Computed properties of MnVPAs (P3m1)

The starting structure is that of CrAs (P6_3/mmc), with Cr replaced by equal parts of V and Mn and half of the As replaced by P in one ordered arrangement.

How was it computed?
VASP relaxed the cell in PBEsol, with PBE PAW potentials (P, V_sv, Mn_pv, As), a 500 eV cutoff, Gaussian smearing of 0.1 eV. A copy was also relaxed with the machine-learned potential MACE-MPA-0.

Computing times, on virtual CPUs of a shared server
Method | k-points | One run
PBEsol (VASP) | 14×14×7 | 2.8 min on 2 CPUs
MACE-MPA-0 | n/a | under 1 s on 1 CPU
One run is the wall time to compute the 4-atom cell from scratch, at fixed geometry with those k-points, plus any analysis of its bands, orbitals and charges, which differs between methods.

A machine-learned potential finds that this structure, once disturbed, distorts and gains at least 48 meV per atom. The density of states is a broadened average over interpolated bands, and can be 20% or more from the value at the Fermi level itself. The formation energy's elemental references include antiferromagnetic fcc Mn and orthorhombic P. The Fermi velocity is from interpolated bands, which at times puts it 10 to 20% too low. The spins were started parallel, and another order may lie lower.

What does the calculation predict?
Property | PBEsol | MACE-MPA-0
Formation energy (eV/atom) | −0.551 | −0.504
Spin moment per atom (μB) | 0.40 | n/a
Volume per atom (Å³) | 13.42 | 13.84
Bulk modulus (GPa) | n/a | 123
Density of states at E_F (states/eV per atom) | 0.71 | n/a
Mean Fermi velocity (10⁵ m/s) | 2.3 | n/a

It has no band gap in PBEsol, and the states at the Fermi level are mainly Mn d and V d.

What is known of its stability?
At 0 K, MACE-MPA-0 finds it unstable, with imaginary vibration in a supercell of 16 atoms (down to 40i cm⁻¹).

Where are the atoms?
The crystal is trigonal (P3m1). Its primitive cell in POSCAR format:
MnVPAs
1.0
3.1903 0 0
-1.5952 2.7629 0
0 0 6.0912
P V Mn As
1 1 1 1
Direct
0.3333 0.6667 0.2613
0 0 0.0133
0 0 0.4847
0.6667 0.3333 0.7407